Relaxed structures: Li3P

In Li3P, one P atom in 6 was replaced by Si, S or Se. All runs used one cell of 24 atoms, in which the atoms and the lattice relaxed.

Si substituting for P in Li3P (P63/mmc), 1 in 6, relaxed in PBE (VASP):
{"group": "P-62m", "cell": {"a": 7.358, "c": 7.639}, "sites": [["Li", "2e", 0, 0, 0.3382], ["Li", "3f", 0, 0.3397, 0], ["Li", "3g", 0, 0.332, 0.5], ["Li", "4h", "1/3", "2/3", 0.3346], ["Li", "6i", 0, 0.667, 0.1697], ["P", "2c", "1/3", "2/3", 0], ["P", "3g", 0, 0.6642, 0.5], ["Si", "1a", 0, 0, 0]]}

S substituting for P in Li3P (P63/mmc), 1 in 6, spin-polarized, relaxed in PBE (VASP):
{"group": "P-62m", "cell": {"a": 7.294, "c": 7.554}, "sites": [["Li", "2e", 0, 0, 0.3327], ["Li", "3f", 0, 0.3274, 0], ["Li", "3g", 0, 0.3343, 0.5], ["Li", "4h", "1/3", "2/3", 0.3352], ["Li", "6i", 0, 0.6487, 0.1738], ["P", "2c", "1/3", "2/3", 0], ["P", "3g", 0, 0.6682, 0.5], ["S", "1a", 0, 0, 0]]}

Se substituting for P in Li3P (P63/mmc), 1 in 6, spin-polarized, relaxed in PBE (VASP):
{"group": "P-62m", "cell": {"a": 7.34, "c": 7.607}, "sites": [["Li", "2e", 0, 0, 0.3392], ["Li", "3f", 0, 0.3376, 0], ["Li", "3g", 0, 0.3353, 0.5], ["Li", "4h", "1/3", "2/3", 0.3346], ["Li", "6i", 0, 0.6511, 0.1747], ["P", "2c", "1/3", "2/3", 0], ["P", "3g", 0, 0.6686, 0.5], ["Se", "1a", 0, 0, 0]]}
